Relaxed structures from a DFT study of B on Mg's site in MgO (Fm-3m)

They can include metastable forms and reference structures, such as a clean host or a free molecule. Learned potentials proposed many of the starting structures, and made any amorphous part.

A periodic cell (39 Mg and 39 O atoms), relaxed in r2SCAN:
78
Lattice="-6.306 4.204 6.306 -6.306 -6.306 4.204 6.306 4.204 6.306" pbc="T T T"
Mg 0 0 0
O -2.102 -2.102 2.102
Mg -2.102 0 2.102
O 0 0 2.102
Mg -4.204 -4.204 4.204
O -4.204 -2.102 4.204
Mg -2.102 -2.102 4.204
Mg -4.204 0 4.204
O -2.102 0 4.204
Mg 0 0 4.204
O -4.204 2.102 4.204
Mg -2.102 2.102 4.204
O 0 2.102 4.204
Mg 2.102 2.102 4.204
Mg -6.306 -4.204 6.306
O -4.204 -4.204 6.306
O -6.306 -2.102 6.306
Mg -4.204 -2.102 6.306
O -2.102 -2.102 6.306
Mg -6.306 0 6.306
O -4.204 0 6.306
Mg -2.102 0 6.306
O 0 0 6.306
O -6.306 2.102 6.306
Mg -4.204 2.102 6.306
O -2.102 2.102 6.306
Mg 0 2.102 6.306
O 2.102 2.102 6.306
O -4.204 4.204 6.306
Mg -2.102 4.204 6.306
O 0 4.204 6.306
Mg 2.102 4.204 6.306
O 4.204 4.204 6.306
O -8.408 -2.102 8.408
Mg -6.306 -2.102 8.408
O -4.204 -2.102 8.408
Mg -2.102 -2.102 8.408
Mg -8.408 0 8.408
O -6.306 0 8.408
Mg -4.204 0 8.408
O -2.102 0 8.408
Mg 0 0 8.408
Mg -6.306 2.102 8.408
O -4.204 2.102 8.408
Mg -2.102 2.102 8.408
O 0 2.102 8.408
Mg 2.102 2.102 8.408
Mg -4.204 4.204 8.408
O -2.102 4.204 8.408
Mg 0 4.204 8.408
O 2.102 4.204 8.408
O -8.408 0 10.51
Mg -6.306 0 10.51
O -4.204 0 10.51
Mg -2.102 0 10.51
O 0 0 10.51
O -6.306 2.102 10.51
Mg -4.204 2.102 10.51
O -2.102 2.102 10.51
Mg 0 2.102 10.51
O -4.204 4.204 10.51
Mg -2.102 4.204 10.51
O 0 4.204 10.51
O -2.102 6.306 10.51
Mg 0 6.306 10.51
Mg -8.408 0 12.612
O -6.306 0 12.612
Mg -4.204 0 12.612
O -2.102 0 12.612
Mg -6.306 2.102 12.612
O -4.204 2.102 12.612
Mg -2.102 2.102 12.612
Mg -4.204 4.204 12.612
O -2.102 4.204 12.612
Mg -2.102 6.306 12.612
O -6.306 2.102 14.714
Mg -4.204 2.102 14.714
O -4.204 4.204 14.714

A periodic cell (1 B, 38 Mg and 39 O atoms, charge +1), relaxed in r2SCAN:
78
Lattice="-6.306 4.204 6.306 -6.306 -6.306 4.204 6.306 4.204 6.306" pbc="T T T"
Mg -2.046 0.005 2.045
O -2.083 -2.097 2.08
O 0.001 0 2.225
Mg -4.272 -4.166 4.195
O -4.185 -2.086 4.206
Mg -2.109 -2.096 4.191
Mg -4.178 -0.01 4.189
O -2.107 -0.004 4.238
Mg -0.009 0.011 4.229
O -4.213 2.116 4.216
Mg -2.076 2.079 4.186
O -0.002 2.102 4.228
Mg 2.082 2.097 4.202
B -5.796 3.697 5.796
Mg -6.31 -4.265 6.245
O -6.236 2.425 6.233
O -4.522 4.136 6.232
O -4.204 -4.229 6.283
O -6.306 -2.116 6.314
Mg -4.203 -2.123 6.308
O -2.068 -2.119 6.348
Mg -6.305 -0.098 6.311
O -4.224 -0.003 6.307
Mg -2.081 -0.032 6.327
Mg -4.102 2.003 6.319
O -2.098 2.123 6.308
Mg 0.01 2.091 6.313
O 2.082 2.089 6.309
O 0.004 -0.048 6.362
O -8.402 -2.099 8.425
Mg -6.295 -2.123 8.393
O -4.223 -2.108 8.389
Mg -8.396 0.027 8.399
O -6.305 0.046 8.367
Mg -4.203 -0.007 8.424
O -2.085 -0.019 8.404
O -4.205 2.108 8.377
Mg -2.097 2.102 8.426
O -0.001 2.127 8.399
Mg 2.109 2.12 8.404
Mg -6.302 2.178 8.435
Mg -4.275 4.2 8.445
O -2.139 4.206 8.368
Mg 0.006 4.193 8.393
O 2.087 4.211 8.423
Mg -2.145 -2.11 8.476
Mg 0.006 0.037 8.478
Mg -0.017 6.211 10.411
Mg -8.31 -2.099 10.506
O -6.293 -2.083 10.502
Mg -4.224 -2.092 10.516
O -2.224 -2.104 10.506
Mg -2.047 -0.057 10.51
O -8.444 -0.031 10.498
Mg -6.3 0.011 10.485
O -4.217 0.018 10.501
O 0.002 0.119 10.502
O -6.313 2.088 10.509
Mg -4.191 2.094 10.501
O -2.115 2.122 10.507
Mg -0.005 2.117 10.509
O -4.2 4.199 10.535
Mg -2.126 4.205 10.511
O -0.005 4.212 10.53
O -2.083 6.306 10.509
Mg -6.303 2.092 12.522
Mg -8.434 -0.006 12.598
O -6.31 0.016 12.609
Mg -4.181 -0.02 12.587
O -2.105 0.003 12.614
O -4.218 2.101 12.616
Mg -2.079 2.083 12.583
Mg -4.199 4.219 12.615
O -2.064 4.24 12.612
Mg -2.144 6.376 12.606
Mg -4.098 2.117 14.616
O -4.201 4.183 14.716
O -6.233 2.03 15.032

A periodic cell (1 B, 38 Mg and 39 O atoms, charge -1), relaxed in r2SCAN:
78
Lattice="-6.306 4.204 6.306 -6.306 -6.306 4.204 6.306 4.204 6.306" pbc="T T T"
Mg -2.043 0.001 2.026
O -2.109 -2.101 2.096
O 0.016 0.002 2.322
Mg -4.248 -4.09 4.196
O -4.196 -2.063 4.189
Mg -2.111 -2.078 4.184
Mg -4.209 0.001 4.186
O -2.128 0.011 4.221
O -4.216 2.108 4.205
Mg -2.117 2.09 4.194
O -0.023 2.124 4.228
Mg 2.089 2.122 4.226
Mg -0.024 0.014 4.265
Mg -6.316 -4.251 6.255
O -4.215 -4.213 6.298
O -6.327 -2.104 6.318
Mg -4.209 -2.108 6.317
O -2.129 -2.116 6.279
Mg -6.33 -0.071 6.317
O -4.197 -0.045 6.312
Mg -2.112 -0.028 6.317
O -0.02 0.016 6.299
O -6.292 1.869 6.306
Mg -4.249 1.982 6.306
O -2.152 2.116 6.309
Mg -0.018 2.096 6.315
O 2.071 2.087 6.31
B -5.682 4.202 6.302
O -8.46 -2.112 8.42
Mg -6.324 -2.118 8.399
O -4.235 -2.111 8.392
Mg -8.422 0.002 8.394
O -6.328 -0.032 8.428
Mg -4.216 -0.028 8.424
O -2.108 -0.005 8.405
Mg -0.01 -0.049 8.449
Mg -6.316 2.146 8.357
O -4.216 2.105 8.395
Mg -2.116 2.095 8.413
O -0.022 2.129 8.379
Mg 2.089 2.126 8.383
O -2.151 4.209 8.388
Mg -0.017 4.217 8.409
O 2.071 4.21 8.417
Mg -2.043 -2.106 8.475
Mg -4.247 4.207 8.52
O -10.609 -2.101 10.511
Mg -8.378 -2.103 10.506
O -6.333 -2.104 10.505
Mg -4.253 -2.103 10.506
O -2.305 -2.103 10.506
Mg -2.043 -0.073 10.501
O -8.458 -0.017 10.498
Mg -6.324 0.003 10.492
O -4.235 0.012 10.498
O 0.016 0.225 10.502
O -6.325 2.085 10.506
Mg -4.208 2.086 10.501
O -2.126 2.123 10.492
Mg -0.023 2.166 10.489
O -4.196 4.213 10.547
Mg -2.111 4.219 10.531
O -0.02 4.2 10.488
O -2.108 6.308 10.511
Mg -0.01 6.351 10.554
Mg -6.331 2.086 12.54
Mg -8.422 0.008 12.614
O -6.329 -0.025 12.579
Mg -4.218 -0.022 12.581
O -2.109 -0.005 12.603
O -4.198 2.09 12.564
Mg -2.113 2.083 12.582
Mg -4.209 4.217 12.611
O -2.128 4.179 12.62
Mg -2.042 6.376 12.613
O -6.292 2.098 14.48
Mg -4.25 2.096 14.592
O -4.216 4.197 14.717

A periodic cell (1 B, 38 Mg and 39 O atoms, atomic moments summing to 0.6 μB), relaxed in r2SCAN:
78
Lattice="-6.306 4.204 6.306 -6.306 -6.306 4.204 6.306 4.204 6.306" pbc="T T T"
O -0.101 0.098 1.876
O -2.103 -2.095 2.091
Mg -2.173 0.009 2.163
Mg -4.184 -4.293 4.203
O -4.232 -2.148 4.193
Mg -2.105 -2.119 4.185
Mg -4.221 0.007 4.222
O -2.096 -0.003 4.192
Mg -0.001 0.012 4.24
O -4.208 2.097 4.201
Mg -2.125 2.121 4.224
O 0.011 2.093 4.198
Mg 2.133 2.099 4.204
O -4.208 -4.209 6.301
O -6.297 -2.121 6.288
Mg -4.174 -2.119 6.293
O -2.105 -2.108 6.266
Mg -6.294 -0.053 6.294
O -4.179 -0.038 6.3
Mg -2.104 -0.002 6.301
O 0.013 0.014 6.279
O -6.303 1.899 6.303
O -2.071 2.075 6.306
Mg 0.011 2.081 6.315
O 2.144 2.121 6.308
Mg -4.265 2.164 6.298
O -4.002 4.2 6.302
Mg -2.048 4.19 6.294
O 0.014 4.178 6.304
Mg 2.058 4.201 6.308
Mg -6.313 -4.145 6.366
Mg -6.308 2.087 8.315
Mg -4.183 4.208 8.317
O -8.379 -2.108 8.387
Mg -6.296 -2.107 8.41
O -4.159 -2.114 8.433
Mg -2.012 -2.102 8.39
Mg -0.003 -0.091 8.394
Mg -8.408 -0.023 8.402
O -6.296 -0.038 8.412
Mg -4.199 -0.009 8.381
O -2.099 -0.007 8.421
O -4.211 2.113 8.395
Mg -2.094 2.1 8.384
O 0.009 2.051 8.428
Mg 2.101 2.071 8.408
O -2.07 4.201 8.421
Mg 0.003 4.213 8.416
O 2.101 4.195 8.396
O -6.304 2.14 10.442
O -8.376 0.011 10.496
Mg -6.301 0.002 10.486
O -4.203 -0.012 10.497
Mg -2.17 0.064 10.515
Mg -4.214 2.125 10.474
O -2.091 2.098 10.498
Mg -0.002 2.141 10.498
O -4.224 4.214 10.458
Mg -2.09 4.212 10.499
O 0.009 4.184 10.488
O -2.091 6.321 10.52
O -1.882 -2.005 10.607
O -0.101 -0.225 10.607
Mg 0.007 6.372 10.573
B -0.395 -1.711 10.9
Mg -6.295 2.093 12.549
Mg -8.379 -0.003 12.601
O -6.297 -0.014 12.569
Mg -4.228 0.023 12.624
O -2.126 0.015 12.628
O -4.197 2.105 12.562
Mg -2.131 2.105 12.623
Mg -4.197 4.191 12.61
O -2.122 4.178 12.601
Mg -2.016 6.287 12.613
O -6.303 2.099 14.507
O -4.219 4.191 14.724
Mg -4.27 2.095 14.777

A periodic cell (1 B, 38 Mg and 39 O atoms, charge -1), relaxed in r2SCAN:
78
Lattice="-6.306 4.204 6.306 -6.306 -6.306 4.204 6.306 4.204 6.306" pbc="T T T"
O -2.094 -2.067 2.05
Mg -1.989 0.026 2.086
O 0.006 0.024 2.352
Mg -4.273 -4.263 4.167
O -4.175 -2.061 4.16
Mg -2.09 -2.083 4.167
Mg -4.178 0.03 4.19
O -2.112 0.027 4.213
O -4.213 2.134 4.179
Mg -2.079 2.124 4.195
O 0.014 2.138 4.225
Mg 2.088 2.092 4.167
Mg 0.013 0.019 4.266
Mg -6.305 -4.269 6.198
Mg -4.222 -2.1 6.24
O -6.333 1.862 6.247
O -4.21 -4.186 6.266
O -6.302 -2.093 6.285
O -2.105 -2.092 6.267
Mg -6.296 -0.063 6.295
O -4.19 -0.004 6.282
Mg -2.121 0.041 6.287
O 0.006 -0.004 6.336
O -2.066 2.106 6.282
Mg 0.016 2.126 6.293
O 2.14 2.137 6.286
Mg -4.282 2.212 6.274
Mg -2.197 -2.082 8.283
Mg -6.308 2.21 8.294
Mg -4.293 4.227 8.288
O -8.369 -2.09 8.363
Mg -6.295 -2.1 8.369
O -4.21 -2.088 8.375
Mg -8.386 0.012 8.397
O -6.293 -0.001 8.403
Mg -4.219 0.046 8.364
O -2.124 0.048 8.368
Mg -0.014 0.082 8.431
O -4.22 2.134 8.371
Mg 2.125 2.133 8.387
Mg -2.121 2.16 8.361
O 0.016 2.164 8.351
O -2.067 4.231 8.402
Mg 0.019 4.235 8.382
O 2.163 4.236 8.35
B -0.404 -2.077 10.089
O -1.934 -2.073 10.31
O -0.029 0.271 10.447
O -10.234 -2.076 10.482
Mg -8.321 -2.079 10.491
O -6.271 -2.067 10.492
Mg -4.22 -2.077 10.471
O -8.369 0.047 10.48
Mg -6.291 0.041 10.473
O -4.173 0.014 10.482
Mg -2.059 0.088 10.463
O -6.295 2.101 10.518
Mg -4.218 2.146 10.476
O -2.138 2.156 10.483
Mg 0.009 2.197 10.472
O -4.191 4.223 10.533
Mg -2.124 4.218 10.474
O 0.017 4.209 10.452
O -2.12 6.312 10.466
Mg -0.012 6.272 10.532
Mg -8.417 -0.008 12.564
O -6.292 0.027 12.615
Mg -4.186 0.022 12.595
O -2.096 0.01 12.569
Mg -6.317 2.105 12.572
O -4.235 2.106 12.642
Mg -2.101 2.109 12.595
Mg -4.194 4.202 12.615
O -2.123 4.181 12.598
Mg -2.05 6.261 12.57
O -4.212 4.216 14.693
O -6.474 2.128 14.846
Mg -4.189 2.12 14.794

A periodic cell (1 B, 79 Mg and 80 O atoms, charge +1), relaxed in r2SCAN:
160
Lattice="-4.204 8.408 8.408 -8.408 8.408 -4.204 -4.204 -8.408 8.408" pbc="T T T"
O -6.312 6.31 -2.13
Mg -8.406 6.38 -2.055
O -8.409 8.409 -1.971
O -4.224 2.118 -0.006
Mg -2.052 2.054 0.01
O -10.504 4.205 -0.003
Mg -8.409 4.215 0.002
O -6.314 4.211 -0.004
Mg -4.197 4.195 -0.003
Mg -10.506 6.32 0.002
O -8.404 6.295 0.025
Mg -6.309 6.307 0.013
O -10.518 8.407 0.02
Mg -8.421 8.421 0.033
Mg -10.499 10.497 -0.009
Mg -6.286 0.001 2.097
O -4.216 -0.002 2.112
Mg -2.051 0.01 2.052
O -10.515 2.078 2.106
Mg -8.404 2.117 2.107
O -6.314 2.103 2.107
Mg -4.193 2.093 2.088
O -2.103 2.105 2.104
Mg -10.508 4.222 2.104
O -8.408 4.199 2.112
Mg -6.306 4.204 2.102
O -4.208 4.207 2.102
O -10.504 6.31 2.107
Mg -8.407 6.305 2.111
O -6.299 6.309 2.115
Mg -10.512 8.405 2.105
O -8.397 8.409 2.124
Mg -6.308 8.409 2.1
O -10.51 10.508 2.11
Mg -8.4 10.508 2.108
Mg -10.495 12.586 2.086
O -10.825 -0.081 4.125
O -12.531 15.027 4.125
Mg -6.279 -2.112 4.202
O -4.193 -2.103 4.195
Mg -8.303 0 4.204
O -6.29 0 4.204
Mg -4.186 0 4.193
O -8.45 2.061 4.2
Mg -6.296 2.105 4.201
O -4.203 2.106 4.204
Mg -10.586 2.151 4.204
O -10.498 4.226 4.204
Mg -8.417 4.205 4.208
O -6.306 4.201 4.212
Mg -4.201 4.176 4.175
O -2.112 4.207 4.207
Mg -10.51 6.31 4.206
O -8.399 6.31 4.212
Mg -6.319 6.308 4.203
O -4.199 6.325 4.206
O -10.514 8.405 4.204
Mg -8.406 8.406 4.217
Mg -10.501 10.486 4.206
O -8.401 10.505 4.213
O -10.531 12.608 4.197
O -6.259 8.401 4.252
Mg -4.223 6.2 6.206
Mg -6.3 -4.203 6.318
O -4.197 -4.182 6.293
Mg -8.402 -2.102 6.316
O -6.31 -2.095 6.296
Mg -4.198 -2.097 6.301
O -8.454 -0.007 6.262
Mg -6.297 -0.003 6.306
O -4.207 -0.003 6.305
Mg -12.623 2.054 6.258
O -10.518 2.08 6.284
Mg -8.431 2.095 6.297
O -6.314 2.099 6.301
Mg -4.201 2.078 6.291
O -12.615 4.223 6.321
Mg -10.526 4.204 6.307
O -8.411 4.199 6.305
Mg -6.325 4.196 6.31
O -4.202 4.199 6.326
Mg -12.613 6.303 6.303
O -10.517 6.308 6.307
Mg -8.426 6.304 6.307
O -6.282 6.308 6.314
O -12.62 8.407 6.303
Mg -10.513 8.406 6.3
O -8.429 8.405 6.297
Mg -12.616 10.501 6.308
O -10.523 10.514 6.301
Mg -8.409 10.507 6.319
Mg -10.512 12.605 6.318
O -12.606 12.651 6.263
Mg -10.588 0 6.352
Mg -6.351 8.407 6.382
O -4.204 -6.175 8.409
O -6.322 -4.184 8.401
Mg -4.217 -4.172 8.421
O -8.419 -2.098 8.398
Mg -6.312 -2.103 8.401
O -4.21 -2.093 8.406
O -10.499 -0.001 8.429
Mg -8.42 0.002 8.398
O -6.32 -0.001 8.393
Mg -4.205 -0.01 8.401
O -12.61 2.114 8.434
Mg -10.523 2.103 8.41
O -8.409 2.107 8.398
Mg -6.32 2.091 8.399
O -4.211 2.08 8.404
Mg -4.206 4.093 8.406
Mg -12.611 4.189 8.398
O -10.512 4.197 8.411
Mg -8.414 4.208 8.405
O -6.267 4.241 8.399
Mg -14.701 6.289 8.384
O -12.617 6.313 8.415
Mg -10.511 6.298 8.405
O -8.428 6.291 8.405
Mg -6.352 6.378 8.408
Mg -12.589 8.408 8.383
O -10.52 8.41 8.409
Mg -8.435 8.421 8.42
O -6.433 8.408 8.408
O -12.619 10.511 8.406
Mg -10.51 10.518 8.41
Mg -14.612 8.426 10.409
Mg -6.299 -4.215 10.495
Mg -8.406 -2.113 10.489
O -6.312 -2.097 10.507
O -8.403 0.001 10.495
Mg -6.301 -0.001 10.486
O -10.497 2.098 10.529
Mg -8.406 2.11 10.499
O -6.306 2.107 10.502
O -12.612 4.206 10.523
Mg -10.501 4.198 10.511
O -8.398 4.199 10.513
Mg -6.298 4.224 10.502
O -14.721 6.309 10.516
Mg -12.59 6.29 10.497
O -10.51 6.303 10.512
Mg -8.402 6.315 10.508
O -6.28 6.311 10.487
O -12.613 8.403 10.53
B -16.293 7.884 12.091
Mg -8.406 0.001 12.509
O -6.325 -0.004 12.611
Mg -10.494 2.092 12.635
Mg -6.308 2.12 12.604
Mg -12.581 4.174 12.616
O -10.5 4.199 12.617
Mg -8.399 4.208 12.617
Mg -14.611 6.2 12.628
O -12.61 6.324 12.605
O -8.395 2.062 12.655
O -10.486 2.081 14.722
O -12.614 4.206 14.699
Mg -8.405 2.151 14.79
O -8.327 -0.082 15.029

A periodic cell (80 Mg and 80 O atoms), relaxed in r2SCAN:
160
Lattice="-4.204 8.408 8.408 -8.408 8.408 -4.204 -4.204 -8.408 8.408" pbc="T T T"
O -4.204 4.204 -2.102
Mg -8.408 6.306 -2.102
O -6.306 6.306 -2.102
O -8.408 8.408 -2.102
Mg 0 0 0
O -4.204 2.102 0
Mg -2.102 2.102 0
Mg -8.408 4.204 0
O -6.306 4.204 0
Mg -4.204 4.204 0
O -8.408 6.306 0
Mg -6.306 6.306 0
Mg -8.408 8.408 0
Mg -6.306 0 2.102
O -4.204 0 2.102
Mg -2.102 0 2.102
O -10.51 2.102 2.102
Mg -8.408 2.102 2.102
O -6.306 2.102 2.102
Mg -4.204 2.102 2.102
O -2.102 2.102 2.102
Mg -10.51 4.204 2.102
O -8.408 4.204 2.102
Mg -6.306 4.204 2.102
O -4.204 4.204 2.102
O -10.51 6.306 2.102
Mg -8.408 6.306 2.102
O -6.306 6.306 2.102
Mg -10.51 8.408 2.102
O -8.408 8.408 2.102
Mg -6.306 8.408 2.102
O -10.51 10.51 2.102
Mg -8.408 10.51 2.102
Mg -10.51 12.612 2.102
O -2.102 -4.204 4.204
Mg -6.306 -2.102 4.204
O -4.204 -2.102 4.204
Mg -2.102 -2.102 4.204
O -10.51 0 4.204
Mg -8.408 0 4.204
O -6.306 0 4.204
Mg -4.204 0 4.204
O -2.102 0 4.204
Mg -10.51 2.102 4.204
O -8.408 2.102 4.204
Mg -6.306 2.102 4.204
O -4.204 2.102 4.204
Mg -2.102 2.102 4.204
O -10.51 4.204 4.204
Mg -8.408 4.204 4.204
O -6.306 4.204 4.204
Mg -4.204 4.204 4.204
O -2.102 4.204 4.204
Mg -10.51 6.306 4.204
O -8.408 6.306 4.204
Mg -6.306 6.306 4.204
O -4.204 6.306 4.204
O -10.51 8.408 4.204
Mg -8.408 8.408 4.204
O -6.306 8.408 4.204
Mg -10.51 10.51 4.204
O -8.408 10.51 4.204
O -10.51 12.612 4.204
Mg -6.306 -4.204 6.306
O -4.204 -4.204 6.306
Mg -8.408 -2.102 6.306
O -6.306 -2.102 6.306
Mg -4.204 -2.102 6.306
Mg -10.51 0 6.306
O -8.408 0 6.306
Mg -6.306 0 6.306
O -4.204 0 6.306
Mg -12.612 2.102 6.306
O -10.51 2.102 6.306
Mg -8.408 2.102 6.306
O -6.306 2.102 6.306
Mg -4.204 2.102 6.306
O -12.612 4.204 6.306
Mg -10.51 4.204 6.306
O -8.408 4.204 6.306
Mg -6.306 4.204 6.306
O -4.204 4.204 6.306
Mg -12.612 6.306 6.306
O -10.51 6.306 6.306
Mg -8.408 6.306 6.306
O -6.306 6.306 6.306
Mg -4.204 6.306 6.306
O -12.612 8.408 6.306
Mg -10.51 8.408 6.306
O -8.408 8.408 6.306
Mg -6.306 8.408 6.306
Mg -12.612 10.51 6.306
O -10.51 10.51 6.306
Mg -8.408 10.51 6.306
O -12.612 12.612 6.306
Mg -10.51 12.612 6.306
O -4.204 -6.306 8.408
O -6.306 -4.204 8.408
Mg -4.204 -4.204 8.408
O -8.408 -2.102 8.408
Mg -6.306 -2.102 8.408
O -4.204 -2.102 8.408
O -10.51 0 8.408
Mg -8.408 0 8.408
O -6.306 0 8.408
Mg -4.204 0 8.408
O -12.612 2.102 8.408
Mg -10.51 2.102 8.408
O -8.408 2.102 8.408
Mg -6.306 2.102 8.408
O -4.204 2.102 8.408
Mg -12.612 4.204 8.408
O -10.51 4.204 8.408
Mg -8.408 4.204 8.408
O -6.306 4.204 8.408
Mg -4.204 4.204 8.408
O -12.612 6.306 8.408
Mg -10.51 6.306 8.408
O -8.408 6.306 8.408
Mg -6.306 6.306 8.408
O -4.204 6.306 8.408
Mg -12.612 8.408 8.408
O -10.51 8.408 8.408
Mg -8.408 8.408 8.408
O -6.306 8.408 8.408
O -12.612 10.51 8.408
Mg -10.51 10.51 8.408
Mg -6.306 -4.204 10.51
Mg -8.408 -2.102 10.51
O -6.306 -2.102 10.51
O -8.408 0 10.51
Mg -6.306 0 10.51
O -10.51 2.102 10.51
Mg -8.408 2.102 10.51
O -6.306 2.102 10.51
O -12.612 4.204 10.51
Mg -10.51 4.204 10.51
O -8.408 4.204 10.51
Mg -6.306 4.204 10.51
O -14.714 6.306 10.51
Mg -12.612 6.306 10.51
O -10.51 6.306 10.51
Mg -8.408 6.306 10.51
O -6.306 6.306 10.51
Mg -14.714 8.408 10.51
O -12.612 8.408 10.51
Mg -6.306 -2.102 12.612
Mg -8.408 0 12.612
O -6.306 0 12.612
Mg -10.51 2.102 12.612
O -8.408 2.102 12.612
Mg -6.306 2.102 12.612
Mg -12.612 4.204 12.612
O -10.51 4.204 12.612
Mg -8.408 4.204 12.612
Mg -14.714 6.306 12.612
O -12.612 6.306 12.612
O -8.408 0 14.714
O -10.51 2.102 14.714
Mg -8.408 2.102 14.714

A periodic cell (1 B, 79 Mg and 80 O atoms, charge -1), relaxed in r2SCAN:
160
Lattice="-4.204 8.408 8.408 -8.408 8.408 -4.204 -4.204 -8.408 8.408" pbc="T T T"
Mg -8.398 6.349 -2.149
O -6.298 6.307 -2.108
O -8.377 8.408 -1.878
Mg -2.022 2.033 -0.002
O -4.221 2.116 -0.002
O -10.503 4.209 -0.006
Mg -8.406 4.208 -0.004
O -6.301 4.201 0.003
Mg -4.189 4.189 -0.003
Mg -10.492 6.319 -0.014
O -8.397 6.285 0.029
Mg -6.312 6.294 0.013
Mg -10.492 10.496 -0.014
Mg -8.417 8.408 0.069
Mg -2.022 0 2.03
Mg -6.301 0 2.103
O -4.223 0 2.115
O -10.504 2.1 2.105
Mg -8.416 2.103 2.103
O -6.315 2.097 2.108
Mg -4.185 2.087 2.085
O -2.082 2.098 2.095
Mg -10.514 4.221 2.09
O -8.405 4.197 2.108
Mg -6.298 4.198 2.104
O -4.197 4.192 2.098
O -10.503 6.314 2.102
Mg -8.399 6.298 2.111
O -6.298 6.297 2.107
Mg -10.51 8.408 2.102
O -8.403 8.408 2.118
O -10.503 10.501 2.102
Mg -8.399 10.517 2.111
Mg -10.514 12.594 2.09
Mg -6.298 -2.107 4.201
O -4.199 -2.097 4.191
B -11.945 0 4.204
O -10.574 0.002 4.206
Mg -8.368 0 4.206
O -6.313 0 4.207
Mg -4.188 0 4.185
O -2.112 -0.001 4.224
O -8.432 2.09 4.206
Mg -6.298 2.107 4.201
O -4.199 2.097 4.192
Mg -10.541 2.226 4.203
O -12.579 2.331 4.202
Mg -8.394 4.222 4.209
O -6.307 4.197 4.204
Mg -4.196 4.201 4.201
O -10.478 4.26 4.203
Mg -10.49 6.323 4.205
O -8.389 6.311 4.208
Mg -6.282 6.315 4.215
O -4.19 6.282 4.175
Mg -12.607 8.408 4.197
O -10.505 8.408 4.197
Mg -8.383 8.408 4.217
O -6.306 8.408 4.18
Mg -10.49 10.492 4.205
O -8.389 10.504 4.208
O -10.478 12.555 4.203
O -12.58 14.483 4.202
Mg -6.289 -4.212 6.315
O -4.194 -4.169 6.283
Mg -8.414 -2.108 6.306
O -6.311 -2.093 6.297
Mg -4.198 -2.093 6.287
O -8.435 0 6.295
Mg -6.304 0 6.305
O -4.208 0 6.301
Mg -12.602 2.058 6.259
O -10.502 2.1 6.301
Mg -8.414 2.107 6.306
O -6.311 2.092 6.297
Mg -4.198 2.092 6.287
O -12.6 4.236 6.324
Mg -10.511 4.222 6.315
O -8.403 4.206 6.302
Mg -6.289 4.212 6.315
O -4.194 4.168 6.282
Mg -12.608 6.312 6.311
O -10.507 6.316 6.308
Mg -8.387 6.321 6.319
O -6.286 6.306 6.308
O -12.601 8.408 6.295
Mg -10.499 8.408 6.3
O -8.42 8.408 6.289
Mg -12.608 10.503 6.312
O -10.507 10.5 6.308
Mg -8.387 10.494 6.32
O -12.6 12.579 6.324
Mg -10.511 12.593 6.315
Mg -10.544 0 6.426
Mg -4.194 6.348 6.351
Mg -6.223 8.408 6.373
O -6.316 -4.176 8.403
Mg -4.21 -4.129 8.405
O -8.412 -2.101 8.404
Mg -6.313 -2.099 8.401
O -4.2 -2.079 8.401
Mg -8.406 0 8.419
O -6.31 0 8.399
O -12.601 2.122 8.438
Mg -10.516 2.114 8.421
O -8.412 2.1 8.404
Mg -6.313 2.099 8.401
O -4.2 2.078 8.401
Mg -4.211 4.128 8.405
O -14.707 4.199 8.403
Mg -12.61 4.199 8.404
O -10.505 4.206 8.412
Mg -8.393 4.218 8.405
O -6.316 4.175 8.403
O -12.61 6.311 8.414
Mg -10.505 6.303 8.411
O -8.425 6.291 8.406
Mg -6.226 6.374 8.406
O -14.679 8.408 8.357
Mg -12.602 8.408 8.397
O -10.52 8.408 8.412
Mg -8.43 8.408 8.406
O -6.475 8.408 8.405
O -12.61 10.504 8.414
Mg -10.505 10.513 8.411
O -10.482 0 8.458
Mg -14.744 8.408 10.39
Mg -6.288 -4.217 10.494
Mg -8.402 -2.119 10.503
O -6.3 -2.101 10.498
Mg -10.503 0 10.519
O -8.393 0 10.498
Mg -6.292 0 10.496
O -10.502 2.11 10.515
Mg -8.402 2.118 10.503
O -6.3 2.1 10.498
O -12.609 4.21 10.516
Mg -10.502 4.21 10.512
O -8.401 4.215 10.506
Mg -6.288 4.216 10.494
O -14.708 6.308 10.513
Mg -12.62 6.304 10.512
O -10.519 6.31 10.516
Mg -8.389 6.32 10.493
O -6.286 6.309 10.504
O -12.637 8.408 10.526
Mg -8.409 0 12.543
Mg -6.309 -2.116 12.596
Mg -10.486 2.092 12.623
O -8.394 2.126 12.583
Mg -6.309 2.115 12.596
Mg -12.598 4.185 12.617
O -10.511 4.21 12.612
Mg -8.4 4.207 12.609
Mg -14.746 6.181 12.611
O -12.637 6.318 12.614
O -8.372 0 14.488
O -10.49 2.101 14.716
O -12.607 4.202 14.71
Mg -8.398 2.059 14.758
